Relaxed structures: Cd2SSe

One point defect at a time was put into Cd2SSe: Se-on-S antisite; Se vacancy; S-on-Se antisite. The perfect cell has 32 atoms. Its lattice was held, and the atoms relaxed.

A neutral Se-on-S antisite in Cd2SSe (P4/mmm), 32-atom cell, relaxed in PBEsol:
{"group": "I4/mmm", "cell": {"a": 11.026, "c": 11.048}, "sites": [["Cd", "4d", 0, 0.5, 0.25], ["Cd", "4e", 0, 0, 0.2556], ["Cd", "8f", 0.25, 0.25, 0.25], ["Cd", "8i", 0, 0.255, 0], ["Cd", "8j", 0, 0.25, 0.5], ["S", "2b", 0, 0, 0.5], ["S", "4c", 0, 0.5, 0], ["S", "8h", 0.248, 0.248, 0.5], ["Se", "2a", 0, 0, 0], ["Se", "16n", 0, 0.2506, 0.2498]]}

A neutral Se vacancy in Cd2SSe (P4/mmm), 32-atom cell, relaxed in PBEsol:
{"group": "I4/mmm", "cell": {"a": 11.026, "c": 11.048}, "sites": [["Cd", "4d", 0, 0.5, 0.25], ["Cd", "4e", 0, 0, 0.2467], ["Cd", "8f", 0.25, 0.25, 0.25], ["Cd", "8i", 0, 0.2499, 0], ["Cd", "8j", 0, 0.2527, 0.5], ["S", "16n", 0, 0.2448, 0.2554], ["Se", "2a", 0, 0, 0], ["Se", "4c", 0, 0.5, 0], ["Se", "8h", 0.2461, 0.2461, 0.5]]}
